Magnetic moments of K5Fe3O6 (I-42d)

The starting structure is that of Rb5Fe3O6 (I-42d), with Rb replaced by K.

Method
VASP relaxed the atoms and the lattice in PBE+U, with PBE PAW potentials (O, K_sv, Fe_pv), a 520 eV cutoff, Gaussian smearing of 0.05 eV, U = 5.3 eV on Fe d and 4×4×4 k-points along the computed cell's own vectors. r2SCAN was run once at that geometry, with no U, from the same starting spins. The spins are collinear and spin–orbit coupling is left out, so no moment has an orbital part. An atom's moment is the part within a sphere round it, so the atoms' moments needn't add up to the cell's. In a test, such moments on V to Ni lay typically 0.2 to 0.4 μB from measured ordered moments. In a test, a search of spin orders like the one below ended with antiparallel spins for three in four known antiferromagnets, and with parallel ones for seven in eight ferromagnets.

Computing times, on virtual CPUs of a shared server
Method | k-points | Work | Runs | Total CPU time
PBE+U (VASP) | 4×4×4 | 1 cell of 28 atoms, relaxed | 6 | 12 h
r2SCAN (VASP) | 4×4×4 | 1 cell of 28 atoms, fixed geometry | 1 | 2.3 h
A total includes any relaxation, mostly from another method's geometry, and further runs for band edges, spin states, other properties or references, whose cells and meshes can differ.

The PBE+U formation energy is against the pure elements, each relaxed by the same method but with no U on Fe. It includes the fitted corrections of Wang et al. (2021) that the Materials Project uses: −0.687 eV for each O and −2.256 eV for each Fe. In a test on known compounds, such values lay typically 0.05 eV per atom from measured enthalpies, and over 0.18 in one case of ten. It doesn't show whether the crystal is stable against other compounds.

Results
Property | Method and value
Net spin moment of the 28-atom cell | PBE+U gives 6.00 μB, r2SCAN gives 6.00 μB
Formation energy | PBE+U gives −1.608 eV/atom
Volume | PBE+U gives 18.81 Å³ per atom

In PBE+U the state given has antiparallel spins that don't cancel, and a gap at the computed k-points. Its spins started with sizes of 5 μB on Fe. The crystal was first relaxed from a start with parallel spins, and two other patterns of signs were then tried at that geometry. The lower lay 124 meV per atom of Fe below the first state, so it was relaxed in its turn and is the one given. The first had parallel spins, with a net moment of 26.00 μB for this cell. An order that wasn't tried may lie lower. The relaxation kept the symmetry of the atoms and their starting spins. Any distortions of under 0.02 Å were then averaged out.

Structure
The crystal is tetragonal (I-42d). Its 28-atom cell in POSCAR format:
K5Fe3O6
1.0
-4.3026 4.3026 7.1134
4.3026 -4.3026 7.1134
4.3026 4.3026 -7.1134
O K Fe
12 10 6
Direct
0.1054 0.5049 0.2684
0.6446 0.413 0.8995
0.2365 0.837 0.7316
0.5135 0.7451 0.1005
0.163 0.8946 0.3995
0.587 0.4865 0.2316
0.4951 0.7635 0.6005
0.2549 0.3554 0.7684
0.875 0.1431 0.7681
0.375 0.1069 0.2319
0.8931 0.125 0.2681
0.8569 0.625 0.7319
0 0 0
0.75 0.25 0.5
0.2435 0.2435 0
0.5065 0.0065 0.5
0.7565 0.7565 0
0.9935 0.4935 0.5
0.875 0.8458 0.4708
0.375 0.4042 0.5292
0.5958 0.125 0.9708
0.1542 0.625 0.0292
0.875 0.3601 0.9851
0.375 0.8899 0.0149
0.1101 0.125 0.4851
0.6399 0.625 0.5149
0.5 0.5 0
0.25 0.75 0.5

Spin moments in μB, in the same order of atoms:
PBE+U: −0.07 −0.07 −0.07 −0.07 −0.07 −0.07 −0.07 −0.07 0.09 0.09 0.09 0.09 0.00 0.00 0.00 0.00 0.00 0.00 0.00 0.00 0.00 0.00 3.62 3.62 3.62 3.62 −4.12 −4.12
r2SCAN: −0.06 −0.06 −0.06 −0.06 −0.06 −0.06 −0.06 −0.06 0.17 0.17 0.17 0.17 −0.01 −0.01 0.00 0.00 0.00 0.00 0.00 0.00 0.00 0.00 3.42 3.42 3.42 3.42 −3.84 −3.84